Relaxed structures: Zn4S3Te

In Zn4S3Te, one Te atom in 6 (site 2 of 2) was replaced by Cl or Bi. All runs used one cell of 48 atoms, in which the atoms and the lattice relaxed.

Zn4S3Te (R3m), relaxed in r2SCAN:
{"group": "R3m", "cell": {"a": 3.942, "c": 77.34}, "sites": [["S", "3a", 0, 0, 0.0313], ["S", "3a", 0, 0, 0.2858], ["S", "3a", 0, 0, 0.4041], ["S", "3a", 0, 0, 0.5313], ["S", "3a", 0, 0, 0.6585], ["S", "3a", 0, 0, 0.7768], ["Te", "3a", 0, 0, 0.1535], ["Te", "3a", 0, 0, 0.9079], ["Zn", "3a", 0, 0, 0.0011], ["Zn", "3a", 0, 0, 0.1194], ["Zn", "3a", 0, 0, 0.2559], ["Zn", "3a", 0, 0, 0.3738], ["Zn", "3a", 0, 0, 0.5014], ["Zn", "3a", 0, 0, 0.6283], ["Zn", "3a", 0, 0, 0.7466], ["Zn", "3a", 0, 0, 0.8739]]}

Cl substituting for Te (site 2 of 2) in Zn4S3Te (R3m), 1 in 6, relaxed in r2SCAN:
48
Lattice="-5.9045 3.4092 0.0001 5.9044 3.4089 -0.0002 -1.9674 -1.1359 -26.0007" pbc="T T T"
Zn -3.936 2.273 -25.876
Zn 0.001 2.273 -25.87
Zn 3.937 2.273 -25.87
S -3.936 2.273 -23.544
S 0.001 2.273 -23.54
S 3.937 2.273 -23.54
Zn -1.968 1.138 -22.821
Zn -3.935 4.545 -22.821
Zn 0.001 4.546 -22.821
S -1.968 1.137 -20.483
S 1.969 1.136 -20.484
S 0.001 4.546 -20.484
Zn 0.001 0 -19.772
Zn -1.967 3.41 -19.77
Zn 1.969 3.409 -19.772
S 0.001 0 -17.425
S -1.968 3.409 -17.423
S 1.969 3.409 -17.426
Zn -3.937 2.272 -16.727
Zn 0.002 2.272 -16.728
Zn 3.937 2.274 -16.728
Te -3.927 2.278 -14.064
Te -0.009 2.278 -14.064
Te -1.968 5.671 -14.064
Zn -1.968 1.118 -12.933
Zn 1.952 1.145 -12.933
Zn 0.016 4.555 -12.933
S -1.968 1.11 -10.583
S 1.945 1.15 -10.583
S 0.023 4.559 -10.583
Zn -1.969 3.409 -10.495
Zn 0 0 -9.894
Zn 1.968 3.409 -9.894
Te 0 0 -7.172
Te 1.968 3.409 -7.173
Cl -1.968 3.409 -6.789
Zn -3.939 2.271 -5.953
Zn 0.003 2.271 -5.953
Zn 3.936 2.276 -5.954
S -3.923 2.281 -3.666
S -0.013 2.28 -3.666
S -1.968 5.667 -3.666
Zn -1.968 1.128 -2.926
Zn 1.961 1.141 -2.926
Zn 0.008 4.55 -2.926
S -1.968 1.133 -0.601
S 1.966 1.138 -0.601
S 0.003 4.547 -0.601

Cl substituting for Te (site 2 of 2) in Zn4S3Te (R3m), 1 in 6, relaxed in PBEsol:
48
Lattice="-5.8613 3.3842 0.0002 5.8611 3.3839 -0.0003 -1.9526 -1.1273 -25.846" pbc="T T T"
Zn -3.906 2.257 -25.723
Zn 0.001 2.257 -25.716
Zn 3.909 2.257 -25.716
S -3.907 2.257 -23.403
S 0.001 2.257 -23.398
S 3.908 2.257 -23.398
Zn -1.953 1.129 -22.686
Zn -3.906 4.512 -22.686
Zn 0.001 4.513 -22.686
S -1.953 1.129 -20.361
S -3.906 4.512 -20.361
S 0.001 4.513 -20.361
Zn 0.001 0.001 -19.655
Zn -1.953 3.385 -19.653
Zn 1.955 3.384 -19.655
S 0.001 0.001 -17.321
S -1.953 3.385 -17.318
S 1.955 3.384 -17.321
Zn -3.908 2.256 -16.63
Zn 0.002 2.256 -16.63
Zn 3.908 2.258 -16.63
Te -3.896 2.263 -13.987
Te -0.011 2.263 -13.987
Te -1.953 5.628 -13.987
Zn -1.953 1.108 -12.848
Zn 1.937 1.138 -12.848
Zn 0.018 4.522 -12.848
S -1.953 1.095 -10.518
S 1.925 1.145 -10.518
Zn -1.954 3.384 -10.494
S 0.029 4.529 -10.518
Zn 0 0 -9.825
Zn 1.954 3.384 -9.825
Te 0 0 -7.131
Te 1.954 3.384 -7.131
Cl -1.954 3.384 -6.752
Zn -3.901 2.26 -5.914
Zn -0.006 2.26 -5.915
Zn -1.954 5.633 -5.915
S -3.894 2.264 -3.638
S -0.013 2.264 -3.638
S -1.954 5.625 -3.638
Zn -1.954 1.119 -2.909
Zn 1.946 1.133 -2.909
Zn 0.008 4.517 -2.909
S -1.954 1.125 -0.595
S 1.951 1.13 -0.595
S 0.003 4.514 -0.595

Cl substituting for Te (site 2 of 2) in Zn4S3Te (R3m), 1 in 6, relaxed in HSE06:
48
Lattice="-5.9392 3.429 -0.0001 5.9391 3.4289 0.0001 -1.9801 -1.1432 -26.2123" pbc="T T T"
Zn -3.96 2.286 -26.08
Zn 0 2.286 -26.074
Zn 3.959 2.286 -26.074
S -3.96 2.286 -23.732
S 0 2.286 -23.728
S 3.959 2.286 -23.728
Zn -1.981 1.143 -23.003
Zn -3.959 4.571 -23.003
Zn 0 4.572 -23.003
S -1.98 1.143 -20.65
S 1.98 1.142 -20.65
S 0 4.572 -20.65
Zn 0 0 -19.931
Zn -1.98 3.429 -19.93
Zn 1.979 3.429 -19.931
S 0 0 -17.571
S -1.98 3.429 -17.569
S 1.979 3.429 -17.571
Zn -3.961 2.285 -16.864
Zn 0.001 2.285 -16.864
Zn 3.959 2.287 -16.864
Te -3.948 2.293 -14.19
Te -0.013 2.293 -14.19
Te -1.98 5.701 -14.19
Zn -1.98 1.119 -13.054
Zn 1.959 1.154 -13.054
Zn 0.019 4.583 -13.054
S -1.98 1.116 -10.688
S 1.956 1.156 -10.688
S 0.023 4.585 -10.688
Zn -1.98 3.429 -10.586
Zn -0.001 0 -9.976
Zn 1.979 3.429 -9.976
Te 0 0 -7.229
Te 1.98 3.429 -7.229
Cl -1.98 3.429 -6.811
Zn -3.969 2.281 -5.995
Zn 0.01 2.281 -5.995
Zn 3.959 2.297 -5.995
S -3.949 2.292 -3.691
S -0.011 2.292 -3.691
S -1.98 5.703 -3.691
Zn -1.98 1.136 -2.94
Zn 1.974 1.147 -2.94
Zn 0.006 4.576 -2.94
S -1.979 1.141 -0.601
S 1.978 1.144 -0.601
S 0.002 4.573 -0.601

Bi substituting for Te (site 2 of 2) in Zn4S3Te (R3m), 1 in 6, relaxed in r2SCAN:
48
Lattice="-5.8923 3.4016 -0.0001 5.8926 3.4021 0.0001 -1.9646 -1.1343 -25.978" pbc="T T T"
Zn -3.929 2.267 -25.854
Zn 0 2.268 -25.861
Zn 3.928 2.268 -25.861
S -3.929 2.268 -23.519
S -0.001 2.268 -23.524
S 3.928 2.268 -23.524
Zn -1.964 1.133 -22.804
Zn 1.964 1.135 -22.804
Zn -0.001 4.535 -22.804
S -1.964 1.133 -20.467
S 1.963 1.134 -20.467
S 0 4.536 -20.467
Zn -1.965 3.401 -19.75
Zn 0 0 -19.747
Zn 1.964 3.402 -19.747
S 0 0 -17.409
S -1.964 3.402 -17.413
S 1.964 3.402 -17.409
Zn -3.927 2.268 -16.688
Zn -0.001 2.268 -16.688
Zn -1.964 5.668 -16.688
Te -3.922 2.271 -14.056
Te -0.007 2.272 -14.056
Te -1.964 5.662 -14.056
Zn -1.964 1.122 -12.916
Zn 1.954 1.14 -12.916
Zn 0.01 4.542 -12.916
S -1.964 1.117 -10.605
S 1.949 1.142 -10.605
S 0.015 4.544 -10.604
Zn 0 0 -9.877
Zn -1.964 3.402 -9.896
Zn 1.964 3.402 -9.877
Bi -1.964 3.402 -7.255
Te 0 0 -7.177
Te 1.964 3.401 -7.177
Zn -3.907 2.28 -5.962
Zn -0.021 2.281 -5.962
Zn -1.963 5.645 -5.962
S -3.94 2.261 -3.655
S 0.011 2.261 -3.655
S 3.928 2.281 -3.655
Zn -1.964 1.142 -2.939
Zn -3.921 4.531 -2.939
Zn -0.007 4.532 -2.939
S -1.964 1.137 -0.6
S -3.926 4.534 -0.6
S -0.002 4.534 -0.6

Bi substituting for Te (site 2 of 2) in Zn4S3Te (R3m), 1 in 6, relaxed in PBEsol:
48
Lattice="-5.8476 3.3762 0 5.8475 3.3761 0.0001 -1.9494 -1.1255 -25.8387" pbc="T T T"
Zn -3.898 2.251 -25.714
Zn 0 2.251 -25.721
Zn 3.898 2.251 -25.721
S -3.898 2.251 -23.391
S 0 2.251 -23.397
S 3.898 2.251 -23.397
Zn -1.948 1.125 -22.682
Zn 1.949 1.126 -22.682
Zn -0.001 4.501 -22.682
S -1.949 1.125 -20.358
S 1.949 1.126 -20.358
S 0 4.502 -20.358
Zn 0 0 -19.643
Zn -1.949 3.376 -19.646
Zn 1.949 3.376 -19.643
S 0 0 -17.317
S -1.949 3.376 -17.322
S 1.949 3.376 -17.317
Zn -3.897 2.251 -16.603
Zn -0.001 2.251 -16.603
Zn -1.949 5.626 -16.603
Te -3.89 2.256 -13.989
Te -0.009 2.255 -13.99
Te -1.949 5.617 -13.99
Zn -1.949 1.11 -12.842
Zn 1.936 1.133 -12.842
Zn 0.012 4.509 -12.842
S -1.95 1.108 -10.548
S 1.934 1.134 -10.548
S 0.015 4.51 -10.548
Zn -1.95 3.376 -9.859
Zn 0 0 -9.819
Zn 1.949 3.376 -9.819
Bi -1.949 3.376 -7.229
Te 0 0 -7.144
Te 1.949 3.376 -7.144
Zn -3.877 2.263 -5.922
Zn -0.022 2.263 -5.922
Zn -1.95 5.602 -5.922
S -3.91 2.244 -3.63
S 0.011 2.244 -3.63
S 3.898 2.264 -3.63
Zn -1.949 1.134 -2.92
Zn -3.891 4.497 -2.92
Zn -0.008 4.497 -2.92
S -1.949 1.128 -0.594
S -3.896 4.5 -0.594
S -0.002 4.5 -0.594

Bi substituting for Te (site 2 of 2) in Zn4S3Te (R3m), 1 in 6, relaxed in HSE06:
48
Lattice="-5.9242 3.4204 0 5.9242 3.4203 0 -1.9748 -1.1401 -26.16" pbc="T T T"
Zn -3.95 2.28 -26.035
Zn 0 2.28 -26.042
Zn 3.949 2.28 -26.042
S -3.949 2.28 -23.685
S 0 2.28 -23.689
S 3.949 2.28 -23.689
Zn -1.974 1.139 -22.961
Zn 1.974 1.141 -22.961
Zn -0.001 4.56 -22.961
S -1.975 1.14 -20.609
S 1.974 1.141 -20.609
S 0 4.56 -20.609
Zn 0 0 -19.881
Zn -1.975 3.42 -19.884
Zn 1.975 3.42 -19.881
S 0 0 -17.529
S -1.975 3.42 -17.532
S 1.975 3.42 -17.529
Zn -3.949 2.281 -16.801
Zn -0.001 2.281 -16.801
Zn -1.975 5.699 -16.801
Te -3.942 2.284 -14.155
Te -0.007 2.284 -14.155
Te -1.975 5.693 -14.155
Zn -1.975 1.128 -13.007
Zn 1.964 1.147 -13.007
Zn 0.011 4.567 -13.007
S -1.975 1.122 -10.68
S 1.959 1.149 -10.68
S 0.016 4.57 -10.68
Zn -1.975 3.42 -9.965
Zn 0 0 -9.944
Zn 1.975 3.42 -9.944
Bi -1.974 3.421 -7.312
Te 0 0 -7.232
Te 1.975 3.421 -7.232
Zn -3.926 2.294 -6.007
Zn -0.023 2.293 -6.007
Zn -1.975 5.674 -6.007
S -3.96 2.274 -3.683
S 0.011 2.274 -3.683
S 3.949 2.293 -3.683
Zn -1.975 1.148 -2.96
Zn -3.943 4.557 -2.96
Zn -0.007 4.557 -2.96
S -1.975 1.143 -0.607
S -3.947 4.559 -0.607
S -0.002 4.559 -0.607
